Crystal record: La3YO4Cl4 (I4mm)

La3YO4Cl4 was modelled from LaOCl (P4/nmm) by replacing 25% of the La by Lu in an ordered pattern, then replacing Lu by Y.

We optimised the atoms and lattice with plane-wave PBE in VASP, keeping the symmetry. For comparison we relaxed it with the machine-learned potential MACE-MPA-0.

Computing times, on virtual CPUs of a shared server
Method | k-points | Work | Runs | Total CPU time
PBE (VASP) | 5×5×5 | 5 cells of 12 atoms, relaxed | 40 | 5 h
MACE-MPA-0 | n/a | 5 cells of 12 atoms, relaxed, some with phonons and elastic constants | 278 | 4 min
This crystal was computed as one of a series. A total includes any relaxation, mostly from another method's geometry, and further runs for band edges, spin states, other properties or references, whose cells and meshes can differ.

Band gap (eV): PBE gives 4.20
Formation energy (eV/atom): PBE gives −3.161, MACE-MPA-0 gives −3.290
Volume per atom (Å³): PBE gives 19.28, MACE-MPA-0 gives 19.13
Bulk modulus (GPa): MACE-MPA-0 gives 61
Harmonic-mean electron mass (m_e): PBE gives 0.928

In PBE the gap is direct; the valence edge is mainly O p and Cl p; the conduction edge is mainly La f and La d.

At 0 K, MACE-MPA-0 finds no imaginary vibration in a supercell of 48 atoms.

{"space_group": "I4mm (No. 107)", "abc_angstrom": [5.766, 5.766, 13.92], "angles": [90, 90, 90], "sites": [["O", "8c", 0.2543, 0.2543, 0.2521], ["Cl", "4b", 0, 0.5, 0.4343], ["Cl", "2a", 0, 0, 0.0647], ["Cl", "2a", 0, 0, 0.566], ["Y", "2a", 0, 0, 0.8259], ["La", "2a", 0, 0, 0.3406], ["La", "4b", 0, 0.5, 0.1629]]}